Relaxed structures: Sb2Se3

The amount of Si in Sb2Se3 was varied, by putting it in place of one Sb atom (5-fold site) in cells of 40 and 20 atoms. In each cell the atoms and the lattice relaxed.

Si substituting for Sb (5-fold site) in Sb2Se3 (Pnma), 6.25% Si, spin-polarized, relaxed in rev-vdW-DF2 (VASP):
40
Lattice="0 -7.9906 0 11.8898 0 -0.033 -0.0297 3.9953 11.4399" pbc="T T T"
Sb 1.721 -0.999 0.34
Se 7.484 -4.994 0.553
Se 7.502 -0.999 0.572
Si 1.467 -4.994 0.775
Se 11.145 -4.994 1.547
Se 11.228 -0.999 1.472
Sb 6.211 -6.988 1.921
Sb 6.211 -3 1.921
Se 2.448 -6.796 2.108
Se 2.448 -3.192 2.108
Se 8.502 -2.996 3.431
Se 8.502 0.999 3.431
Sb 0.248 -3.008 3.779
Sb 0.248 1.01 3.779
Se 5.303 -4.994 4.163
Se 5.291 -0.999 4.161
Se 1.6 -0.999 5.016
Se 1.53 -4.994 5.147
Sb 7.72 -4.994 5.244
Sb 7.712 -0.999 5.25
Sb 4.17 -2.999 6.162
Sb 4.17 1.002 6.162
Se 10.393 -3.012 6.293
Se 10.393 1.014 6.293
Se 6.594 -2.99 7.223
Se 6.594 0.992 7.223
Sb 11.637 -0.999 7.614
Sb 11.699 -4.994 7.704
Se 3.392 -4.994 7.972
Se 3.359 -0.999 7.955
Se 9.355 -0.999 9.107
Se 9.359 2.996 9.127
Sb 5.632 -0.999 9.486
Sb 5.676 2.996 9.523
Se 0.674 -2.906 10.005
Se 0.674 0.908 10.005
Se 4.36 -3.009 10.829
Se 4.36 1.011 10.829
Sb 10.095 -2.995 10.953
Sb 10.095 0.998 10.953

Si substituting for Sb (5-fold site) in Sb2Se3 (Pnma), 12.5% Si, relaxed in rev-vdW-DF2 (VASP):
20
Lattice="0 3.9313 0 -0.0645 0 11.474 11.9486 0 -0.0735" pbc="T T T"
Se 7.553 2.948 0.513
Si 1.383 2.948 0.6
Se 11.178 2.948 1.502
Sb 6.261 0.983 1.9
Se 2.384 0.983 1.976
Se 8.544 0.983 3.42
Sb 0.27 0.983 3.741
Se 5.324 2.948 4.141
Se 1.596 2.948 5.08
Sb 7.729 2.948 5.249
Sb 4.189 0.983 6.176
Se 10.472 0.983 6.252
Se 6.611 0.983 7.237
Sb 11.76 2.948 7.599
Se 3.369 2.948 7.98
Se 9.435 2.948 9.074
Sb 5.632 2.948 9.552
Se 0.722 0.983 10.202
Se 4.315 0.983 10.872
Sb 10.114 0.983 10.938
